Relaxed structures: AlN

In AlN, a fraction x of the Al atoms was replaced by Ga. Every composition used one cell of 8 atoms with 4 of these sites, and the atoms and the lattice relaxed.

AlN (Fm-3m), relaxed in r2SCAN+D3(BJ) (VASP):
{"group": "Fm-3m", "cell": {"a": 4.018}, "sites": [["Al", "4a", 0, 0, 0], ["N", "4b", 0, 0, 0.5]]}

AlGaN2 (P4/mmm), relaxed in r2SCAN+D3(BJ) (VASP):
{"group": "P4/mmm", "cell": {"a": 2.913, "c": 4.124}, "sites": [["Al", "1d", 0.5, 0.5, 0.5], ["Ga", "1a", 0, 0, 0], ["N", "1b", 0, 0, 0.5], ["N", "1c", 0.5, 0.5, 0]]}

AlGa3N4 (Pm-3m), relaxed in r2SCAN (VASP):
{"group": "Pm-3m", "cell": {"a": 4.182}, "sites": [["Al", "1b", 0.5, 0.5, 0.5], ["Ga", "3d", 0, 0, 0.5], ["N", "1a", 0, 0, 0], ["N", "3c", 0, 0.5, 0.5]]}

GaN (Fm-3m), relaxed in r2SCAN+D3(BJ) (VASP):
{"group": "Fm-3m", "cell": {"a": 4.208}, "sites": [["Ga", "4a", 0, 0, 0], ["N", "4b", 0, 0, 0.5]]}
